TiTaNb2N4 (R-3m)

The starting structure is that of NbN (Fm-3m), with 1/4 of the Nb replaced by Ti and 1/4 of the Nb replaced by Ta in one ordered arrangement.

We optimised the atoms and lattice with plane-wave PBEsol in VASP, keeping the symmetry. For comparison we relaxed it with the machine-learned potential MACE-MPA-0.

Computing times, on virtual CPUs of a shared server
Method | k-points | One run
PBEsol (VASP) | 13×13×13 | 2 min on 6 CPUs
LAK (VASP) | 13×13×13 | 5.4 min on 8 CPUs
MACE-MPA-0 | n/a | under 1 s on 1 CPU
One run is the wall time to compute the 8-atom cell from scratch, at fixed geometry with those k-points, plus any analysis of its bands, orbitals and charges, which differs between methods.

A machine-learned potential finds that this structure, once disturbed, distorts and gains at least 42 meV per atom. The density of states is a broadened average over interpolated bands, and can be 20% or more from the value at the Fermi level itself.

Trigonal, R-3m (No. 166, hexagonal axes), with a = 3.057 Å, c = 30.286 Å
N 6c (0, 0, 0.1255), 6c (0, 0, 0.3722)
Ti 3a (0, 0, 0)
Nb 6c (0, 0, 0.2517)
Ta 3b (0, 0, 1/2)

Property | Method and value
Formation energy (eV/atom) | PBEsol gives −1.372, MACE-MPA-0 gives −1.175
Volume per atom (Å³) | PBEsol gives 10.22, MACE-MPA-0 gives 10.63
Bulk modulus (GPa) | MACE-MPA-0 gives 314
Density of states at E_F (states/eV per atom) | PBEsol gives 0.42

It has no band gap in PBEsol, and the states at the Fermi level are mainly Nb d and Ti d.

At 0 K, MACE-MPA-0 finds it unstable, with imaginary vibration in a supercell of 32 atoms (down to 77i cm⁻¹).